Relaxed structures: Pb4S3Se

Biaxial strain was applied to Pb4S3Se in the (0001) plane. Positive strain is tensile. Indices refer to the conventional cell of the ordered crystal (R-3m). On the cubic axes of the simpler crystal in which S and Se aren't told apart, (0001) is of the type {111}. The atoms and the rest of the lattice relaxed, so that the only stress is the imposed one.

Pb4S3Se (R-3m), relaxed in optB88-vdW (CP2K):
{"group": "R-3m", "cell": {"a": 4.311, "c": 42.238}, "sites": [["Pb", "6c", 0, 0, 0.1257], ["Pb", "6c", 0, 0, 0.3773], ["S", "3b", 0, 0, 0.5], ["S", "6c", 0, 0, 0.2485], ["Se", "3a", 0, 0, 0]]}

Pb4S3Se (R-3m), -1% biaxial strain in the (0001) plane, relaxed in PBEsol (Quantum ESPRESSO):
{"group": "R-3m", "cell": {"a": 4.163, "c": 41.636}, "sites": [["Pb", "6c", 0, 0, 0.1258], ["Pb", "6c", 0, 0, 0.3774], ["S", "3b", 0, 0, 0.5], ["S", "6c", 0, 0, 0.2485], ["Se", "3a", 0, 0, 0]]}

Pb4S3Se (R-3m), -1% biaxial strain in the (0001) plane, relaxed in optB88-vdW (CP2K):
{"group": "R-3m", "cell": {"a": 4.267, "c": 42.649}, "sites": [["Pb", "6c", 0, 0, 0.1257], ["Pb", "6c", 0, 0, 0.3773], ["S", "3b", 0, 0, 0.5], ["S", "6c", 0, 0, 0.2485], ["Se", "3a", 0, 0, 0]]}

Pb4S3Se (R-3m), -2% biaxial strain in the (0001) plane, relaxed in PBEsol (Quantum ESPRESSO):
{"group": "R-3m", "cell": {"a": 4.121, "c": 42.087}, "sites": [["Pb", "6c", 0, 0, 0.1257], ["Pb", "6c", 0, 0, 0.3773], ["S", "3b", 0, 0, 0.5], ["S", "6c", 0, 0, 0.2485], ["Se", "3a", 0, 0, 0]]}

Pb4S3Se (R-3m), -2% biaxial strain in the (0001) plane, relaxed in optB88-vdW (CP2K):
{"group": "R-3m", "cell": {"a": 4.224, "c": 43.059}, "sites": [["Pb", "6c", 0, 0, 0.1257], ["Pb", "6c", 0, 0, 0.3772], ["S", "3b", 0, 0, 0.5], ["S", "6c", 0, 0, 0.2485], ["Se", "3a", 0, 0, 0]]}

Pb4S3Se (R-3m), -3% biaxial strain in the (0001) plane, relaxed in PBEsol (Quantum ESPRESSO):
{"group": "R-3m", "cell": {"a": 4.079, "c": 42.546}, "sites": [["Pb", "6c", 0, 0, 0.1258], ["Pb", "6c", 0, 0, 0.3773], ["S", "3b", 0, 0, 0.5], ["S", "6c", 0, 0, 0.2485], ["Se", "3a", 0, 0, 0]]}

Pb4S3Se (R-3m), -3% biaxial strain in the (0001) plane, relaxed in optB88-vdW (CP2K):
{"group": "R-3m", "cell": {"a": 4.181, "c": 43.467}, "sites": [["Pb", "6c", 0, 0, 0.1257], ["Pb", "6c", 0, 0, 0.3772], ["S", "3b", 0, 0, 0.5], ["S", "6c", 0, 0, 0.2486], ["Se", "3a", 0, 0, 0]]}

Pb4S3Se (R-3m), -3% biaxial strain in the (0001) plane, other dimensions held, relaxed in PBEsol (Quantum ESPRESSO):
{"group": "R-3m", "cell": {"a": 4.079, "c": 41.187}, "sites": [["Pb", "6c", 0, 0, 0.1258], ["Pb", "6c", 0, 0, 0.3774], ["S", "3b", 0, 0, 0.5], ["S", "6c", 0, 0, 0.2484], ["Se", "3a", 0, 0, 0]]}

Pb4S3Se (R-3m), -3% biaxial strain in the (0001) plane, other dimensions held, relaxed in optB88-vdW (CP2K):
{"group": "R-3m", "cell": {"a": 4.181, "c": 42.244}, "sites": [["Pb", "6c", 0, 0, 0.1257], ["Pb", "6c", 0, 0, 0.3773], ["S", "3b", 0, 0, 0.5], ["S", "6c", 0, 0, 0.2485], ["Se", "3a", 0, 0, 0]]}
